Computed properties of Hg3Cd5S5Se3 (P3m1)

This crystal was modelled from Hg3Zn5S5Se3 (P3m1; itself made from ZnS by substitution) by replacing Zn by Cd.

Method
r2SCAN: meta-GGA DFT (our DFT code), gave the structure
HSE06: hybrid DFT (VASP), at the r2SCAN geometry
PBEsol: plane-wave DFT (our DFT code), relaxed for itself

Computing times, on virtual CPUs of a shared Intel Xeon server
Method | k-points | One run
r2SCAN (our DFT code) | 7×7×1 | 3.3 min on 1 CPU
PBEsol (our DFT code) | 7×7×1 | 93 s on 1 CPU
MN15-L (VASP) | 7×7×1 | not given
sX-LDA (VASP) | 4×4×1 | not given
HSE06 (VASP) | 4×4×1 | not given
One run is the wall time to compute the 16-atom cell from scratch, at fixed geometry with those k-points, plus any analysis of its bands, orbitals and charges, which differs between methods.

Spin-orbit coupling is left out of the properties listed below, though the crystal holds Hg. The formation energy's elemental references include the S8 molecule.

Structure
The crystal is trigonal (P3m1). Its primitive cell in extended XYZ format, in Å:
16
Lattice="-2.1183 3.669 0 -2.1183 -3.669 0 0 0 27.6778" pbc="T T T"
S -2.118 -1.223 16.399
S -2.118 1.223 6.005
S -2.118 1.223 23.352
S -2.118 1.223 13.071
S -2.118 -1.223 2.682
Cd -2.118 1.223 20.807
Cd -2.118 1.223 3.451
Cd 0 0 24.131
Cd -2.118 -1.223 13.844
Cd 0 0 17.185
Se 0 0 26.79
Se 0 0 9.5
Se 0 0 19.842
Hg -2.118 -1.223 0.123
Hg 0 0 6.824
Hg -2.118 1.223 10.509

Properties
Band gap (eV): r2SCAN gives 0.25, HSE06 gives 0.77, PBEsol gives 0.00
Formation energy (eV/atom): r2SCAN gives −0.587, PBEsol gives −0.457
Volume per atom (Å³): r2SCAN gives 26.89, PBEsol gives 26.21
Bulk modulus (GPa): PBEsol gives 57
Shear modulus (GPa): PBEsol gives 16

The r2SCAN gap is so narrow that the bands may be crossed or inverted.

Stability
At 0 K, r2SCAN finds no imaginary vibration at the zone centre.